Relaxed structures: WMo3SeTe7

In WMo3SeTe7, one Te atom in 28 (site 5 of 7) was replaced by P, Cl or As. All runs used one cell of 48 atoms, in which the atoms and the lattice relaxed.

WMo3SeTe7 (P3m1), relaxed in r2SCAN+rVV10:
{"group": "P3m1", "cell": {"a": 3.511, "c": 28.104}, "sites": [["Mo", "1a", 0, 0, 0.6228], ["Mo", "1c", "2/3", "1/3", 0.3684], ["Mo", "1c", "2/3", "1/3", 0.8762], ["Se", "1a", 0, 0, 0.3122], ["Te", "1a", 0, 0, 0.4331], ["Te", "1a", 0, 0, 0.812], ["Te", "1a", 0, 0, 0.9405], ["Te", "1c", "2/3", "1/3", 0.0653], ["Te", "1c", "2/3", "1/3", 0.1942], ["Te", "1c", "2/3", "1/3", 0.5585], ["Te", "1c", "2/3", "1/3", 0.6871], ["W", "1a", 0, 0, 0.1297]]}

P substituting for Te (site 5 of 7) in WMo3SeTe7 (P3m1), 1 in 28, spin-polarized, relaxed in r2SCAN+rVV10:
{"group": "P3m1", "cell": {"a": 7.01, "c": 27.972}, "sites": [["Mo", "1a", 0, 0, 0.1228], ["Mo", "1a", 0, 0, 0.6331], ["Mo", "1c", "2/3", "1/3", 0.3777], ["Mo", "3d", 0.0005, 0.5002, 0.6337], ["Mo", "3d", 0.1667, 0.3333, 0.3777], ["Mo", "3d", 0.5002, 0.0003, 0.1229], ["P", "1a", 0, 0, 0.8165], ["Se", "1c", "2/3", "1/3", 0.6898], ["Se", "3d", 0.1656, 0.3313, 0.6899], ["Te", "1a", 0, 0, 0.313], ["Te", "1a", 0, 0, 0.4423], ["Te", "1a", 0, 0, 0.9366], ["Te", "1c", "2/3", "1/3", 0.058], ["Te", "1c", "2/3", "1/3", 0.1875], ["Te", "1c", "2/3", "1/3", 0.5686], ["Te", "3d", 0, 0.5, 0.313], ["Te", "3d", 0.0004, 0.5002, 0.9314], ["Te", "3d", 0.0026, 0.5013, 0.8034], ["Te", "3d", 0.1666, 0.3332, 0.1874], ["Te", "3d", 0.1669, 0.3338, 0.0582], ["Te", "3d", 0.167, 0.334, 0.5684], ["Te", "3d", 0.5, 0.0001, 0.4423], ["W", "1c", "2/3", "1/3", 0.8672], ["W", "3d", 0.1582, 0.3164, 0.8671]]}

P substituting for Te (site 5 of 7) in WMo3SeTe7 (P3m1), 1 in 28, spin-polarized, relaxed in rVV10:
{"group": "P3m1", "cell": {"a": 7.123, "c": 28.065}, "sites": [["Mo", "1a", 0, 0, 0.1231], ["Mo", "1a", 0, 0, 0.6327], ["Mo", "1c", "2/3", "1/3", 0.3778], ["Mo", "3d", 0.0006, 0.5003, 0.6332], ["Mo", "3d", 0.1667, 0.3333, 0.3778], ["Mo", "3d", 0.5002, 0.0004, 0.1232], ["P", "1a", 0, 0, 0.8161], ["Se", "1c", "2/3", "1/3", 0.6901], ["Se", "3d", 0.1656, 0.3312, 0.6902], ["Te", "1a", 0, 0, 0.3123], ["Te", "1a", 0, 0, 0.4433], ["Te", "1a", 0, 0, 0.9378], ["Te", "1c", "2/3", "1/3", 0.0574], ["Te", "1c", "2/3", "1/3", 0.1887], ["Te", "1c", "2/3", "1/3", 0.5673], ["Te", "3d", 0.0001, 0.5, 0.3122], ["Te", "3d", 0.0005, 0.5003, 0.9323], ["Te", "3d", 0.0025, 0.5013, 0.8026], ["Te", "3d", 0.1666, 0.3332, 0.1886], ["Te", "3d", 0.167, 0.3339, 0.0577], ["Te", "3d", 0.167, 0.334, 0.567], ["Te", "3d", 0.5, 0.0001, 0.4432], ["W", "1c", "2/3", "1/3", 0.8673], ["W", "3d", 0.1579, 0.3158, 0.8672]]}

Cl substituting for Te (site 5 of 7) in WMo3SeTe7 (P3m1), 1 in 28, spin-polarized, relaxed in r2SCAN+rVV10:
{"group": "P3m1", "cell": {"a": 6.988, "c": 28.148}, "sites": [["Cl", "1a", 0, 0, 0.8034], ["Mo", "1a", 0, 0, 0.1239], ["Mo", "1a", 0, 0, 0.6321], ["Mo", "1c", "2/3", "1/3", 0.3777], ["Mo", "3d", 0.1667, 0.3333, 0.3778], ["Mo", "3d", 0.5, 0.0001, 0.6322], ["Mo", "3d", 0.5004, 0.0008, 0.1242], ["Se", "1c", "2/3", "1/3", 0.6885], ["Se", "3d", 0.1664, 0.3328, 0.6884], ["Te", "1a", 0, 0, 0.3133], ["Te", "1a", 0, 0, 0.4421], ["Te", "1a", 0, 0, 0.9435], ["Te", "1c", "2/3", "1/3", 0.0593], ["Te", "1c", "2/3", "1/3", 0.1887], ["Te", "1c", "2/3", "1/3", 0.5674], ["Te", "3d", 0, 0.5, 0.3133], ["Te", "3d", 0.0062, 0.5031, 0.8059], ["Te", "3d", 0.011, 0.5055, 0.9295], ["Te", "3d", 0.1665, 0.3331, 0.1884], ["Te", "3d", 0.1668, 0.3336, 0.5673], ["Te", "3d", 0.1673, 0.3346, 0.0598], ["Te", "3d", 0.5, 0, 0.4421], ["W", "1c", "2/3", "1/3", 0.8683], ["W", "3d", 0.1407, 0.2813, 0.8683]]}

Cl substituting for Te (site 5 of 7) in WMo3SeTe7 (P3m1), 1 in 28, spin-polarized, relaxed in rVV10:
{"group": "P3m1", "cell": {"a": 7.099, "c": 28.253}, "sites": [["Cl", "1a", 0, 0, 0.8022], ["Mo", "1a", 0, 0, 0.1239], ["Mo", "1a", 0, 0, 0.6322], ["Mo", "1c", "2/3", "1/3", 0.3776], ["Mo", "3d", 0.1667, 0.3333, 0.3776], ["Mo", "3d", 0.5, 0, 0.6323], ["Mo", "3d", 0.5005, 0.001, 0.1243], ["Se", "1c", "2/3", "1/3", 0.6893], ["Se", "3d", 0.1664, 0.3328, 0.6892], ["Te", "1a", 0, 0, 0.3123], ["Te", "1a", 0, 0, 0.4427], ["Te", "1a", 0, 0, 0.9447], ["Te", "1c", "2/3", "1/3", 0.0585], ["Te", "1c", "2/3", "1/3", 0.1896], ["Te", "1c", "2/3", "1/3", 0.5666], ["Te", "3d", 0, 0.5, 0.3123], ["Te", "3d", 0.006, 0.503, 0.8051], ["Te", "3d", 0.0106, 0.5053, 0.9304], ["Te", "3d", 0.1665, 0.333, 0.1893], ["Te", "3d", 0.1668, 0.3336, 0.5666], ["Te", "3d", 0.1674, 0.3348, 0.0591], ["Te", "3d", 0.5, 0, 0.4428], ["W", "1c", "2/3", "1/3", 0.8683], ["W", "3d", 0.1405, 0.2809, 0.8684]]}

As substituting for Te (site 5 of 7) in WMo3SeTe7 (P3m1), 1 in 28, spin-polarized, relaxed in r2SCAN+rVV10:
{"group": "P3m1", "cell": {"a": 7.011, "c": 27.988}, "sites": [["As", "1a", 0, 0, 0.8084], ["Mo", "1a", 0, 0, 0.1232], ["Mo", "1a", 0, 0, 0.633], ["Mo", "1c", "2/3", "1/3", 0.3778], ["Mo", "3d", 0.0004, 0.5002, 0.6334], ["Mo", "3d", 0.1667, 0.3333, 0.3778], ["Mo", "3d", 0.5001, 0.0003, 0.1232], ["Se", "1c", "2/3", "1/3", 0.6895], ["Se", "3d", 0.1659, 0.3319, 0.6896], ["Te", "1a", 0, 0, 0.3132], ["Te", "1a", 0, 0, 0.4424], ["Te", "1a", 0, 0, 0.937], ["Te", "1c", "2/3", "1/3", 0.0584], ["Te", "1c", "2/3", "1/3", 0.1878], ["Te", "1c", "2/3", "1/3", 0.5684], ["Te", "3d", 0, 0.5, 0.3132], ["Te", "3d", 0.0011, 0.5005, 0.9316], ["Te", "3d", 0.0029, 0.5015, 0.8041], ["Te", "3d", 0.1666, 0.3332, 0.1877], ["Te", "3d", 0.1669, 0.3338, 0.0586], ["Te", "3d", 0.1669, 0.3338, 0.5682], ["Te", "3d", 0.5, 0, 0.4424], ["W", "1c", "2/3", "1/3", 0.8678], ["W", "3d", 0.1567, 0.3134, 0.8678]]}

As substituting for Te (site 5 of 7) in WMo3SeTe7 (P3m1), 1 in 28, spin-polarized, relaxed in rVV10:
{"group": "P3m1", "cell": {"a": 7.126, "c": 28.083}, "sites": [["As", "1a", 0, 0, 0.8084], ["Mo", "1a", 0, 0, 0.1233], ["Mo", "1a", 0, 0, 0.6327], ["Mo", "1c", "2/3", "1/3", 0.378], ["Mo", "3d", 0.0005, 0.5003, 0.6331], ["Mo", "3d", 0.1667, 0.3334, 0.378], ["Mo", "3d", 0.5002, 0.0004, 0.1234], ["Se", "1c", "2/3", "1/3", 0.6899], ["Se", "3d", 0.1657, 0.3315, 0.6901], ["Te", "1a", 0, 0, 0.3125], ["Te", "1a", 0, 0, 0.4434], ["Te", "1a", 0, 0, 0.9372], ["Te", "1c", "2/3", "1/3", 0.0577], ["Te", "1c", "2/3", "1/3", 0.1889], ["Te", "1c", "2/3", "1/3", 0.5672], ["Te", "3d", 0, 0.5, 0.3125], ["Te", "3d", 0.0009, 0.5005, 0.9328], ["Te", "3d", 0.0024, 0.5012, 0.8032], ["Te", "3d", 0.1666, 0.3333, 0.1888], ["Te", "3d", 0.1669, 0.3338, 0.0579], ["Te", "3d", 0.1669, 0.3339, 0.567], ["Te", "3d", 0.5, 0.0001, 0.4433], ["W", "1c", "2/3", "1/3", 0.8679], ["W", "3d", 0.1583, 0.3166, 0.8677]]}
